Relaxed structures: TaNb3AsP3

Biaxial strain was applied to TaNb3AsP3 in the (001) plane. Positive strain is tensile. Indices refer to the conventional cell of the ordered crystal (Cm). The atoms and the rest of the lattice relaxed, so that the only stress is the imposed one.

TaNb3AsP3 (Cm), +1% biaxial strain in the (001) plane, relaxed in PBEsol (GPAW):
{"group": "Cm", "cell": {"a": 11.97, "b": 3.385, "c": 6.636, "beta": 106.56}, "sites": [["As", "2a", 0.1666, 0, 0.8326], ["Nb", "2a", 0.0007, 0.5, 0.251], ["Nb", "2a", 0.2517, 0.5, 0.1326], ["Nb", "2a", 0.4953, 0, 0.7495], ["P", "2a", 0.1675, 0, 0.3321], ["P", "2a", 0.4161, 0.5, 0.9601], ["P", "2a", 0.4193, 0.5, 0.4586], ["Ta", "2a", 0.2523, 0.5, 0.6181]]}

TaNb3AsP3 (Cm), +2% biaxial strain in the (001) plane, relaxed in PBEsol (GPAW):
{"group": "Cm", "cell": {"a": 12.089, "b": 3.419, "c": 6.589, "beta": 106.7}, "sites": [["As", "2a", 0.166, 0, 0.8312], ["Nb", "2a", 0.0013, 0.5, 0.2523], ["Nb", "2a", 0.2515, 0.5, 0.1318], ["Nb", "2a", 0.4958, 0, 0.7507], ["P", "2a", 0.1672, 0, 0.3312], ["P", "2a", 0.4162, 0.5, 0.9606], ["P", "2a", 0.4193, 0.5, 0.459], ["Ta", "2a", 0.2523, 0.5, 0.618]]}

TaNb3AsP3 (Cm), +3% biaxial strain in the (001) plane, relaxed in PBEsol (GPAW):
{"group": "Cm", "cell": {"a": 12.207, "b": 3.453, "c": 6.545, "beta": 106.85}, "sites": [["As", "2a", 0.1654, 0, 0.8298], ["Nb", "2a", 0.0018, 0.5, 0.2535], ["Nb", "2a", 0.2512, 0.5, 0.131], ["Nb", "2a", 0.4962, 0, 0.7519], ["P", "2a", 0.167, 0, 0.3303], ["P", "2a", 0.4164, 0.5, 0.9612], ["P", "2a", 0.4192, 0.5, 0.4593], ["Ta", "2a", 0.2522, 0.5, 0.6178]]}

TaNb3AsP3 (Cm), +3% biaxial strain in the (001) plane, other dimensions held, relaxed in PBEsol (GPAW):
{"group": "Cm", "cell": {"a": 12.207, "b": 3.453, "c": 6.702, "beta": 106.86}, "sites": [["As", "2a", 0.1663, 0, 0.8313], ["Nb", "2a", 0.001, 0.5, 0.2521], ["Nb", "2a", 0.2516, 0.5, 0.1322], ["Nb", "2a", 0.4955, 0, 0.7505], ["P", "2a", 0.1675, 0, 0.3317], ["P", "2a", 0.416, 0.5, 0.9603], ["P", "2a", 0.419, 0.5, 0.4589], ["Ta", "2a", 0.2524, 0.5, 0.6176]]}
